HfZr2NbSe8 (Pmm2)

This crystal was built from HfZr2TiO8 (Pmm2; itself made from ZrO2 by substitution) by replacing Ti by Nb, then replacing O by Se.

Method
Structure relaxed by PBEsol in the program VASP. Also run on that structure: SCAN (GPAW). Relaxed separately: the machine-learned potential SevenNet-l3i5.

Computing times, on virtual CPUs of a shared server
Method | k-points | One run
PBEsol (VASP) | 7×7×3 | not given
SCAN (GPAW) | 7×7×3 | 7.8 min on 8 CPUs
SevenNet-l3i5 | n/a | under 1 s on 1 CPU
One run is the wall time to compute the 12-atom cell from scratch, at fixed geometry with those k-points, plus any analysis of its bands, orbitals and charges, which differs between methods.

A machine-learned potential finds that this structure, once disturbed, distorts and gains at least 211 meV per atom. The density of states is a broadened average over interpolated bands, and can be 20% or more from the value at the Fermi level itself. The orbitals' densities at the program's own Fermi level add up to more than the PBEsol density of states. Two such values in three are over 10% too low, and some by half.

Structure
The crystal is orthorhombic (Pmm2). Its primitive cell in extended XYZ format, in Å:
12
Lattice="0 0 -4.5465 4.5446 0 0 0 -13.1114 0" pbc="T T T"
Se 2.272 -1.881 0
Se 2.272 -5.213 0
Se 0 -4.66 -2.273
Se 0 -1.317 -2.273
Se 2.272 -8.547 0
Se 2.272 -11.679 0
Se 0 -11.137 -2.273
Se 0 -8.011 -2.273
Nb 2.272 -9.841 -2.273
Zr 2.272 -3.272 -2.273
Zr 0 -6.588 0
Hf 0 -13.078 0

Stability
At 0 K, SevenNet-l3i5 finds it unstable, with imaginary vibration at the zone centre (down to 31i cm⁻¹).

Properties
Formation energy (eV/atom): PBEsol gives −0.898, SevenNet-l3i5 gives −0.906
Volume per atom (Å³): PBEsol gives 22.58, SevenNet-l3i5 gives 23.81
Density of states within 0.4 eV of E_F (states/eV per atom): PBEsol gives 0.39, SCAN gives 0.33

It has no band gap in PBEsol, and the states at the Fermi level are mainly Nb d.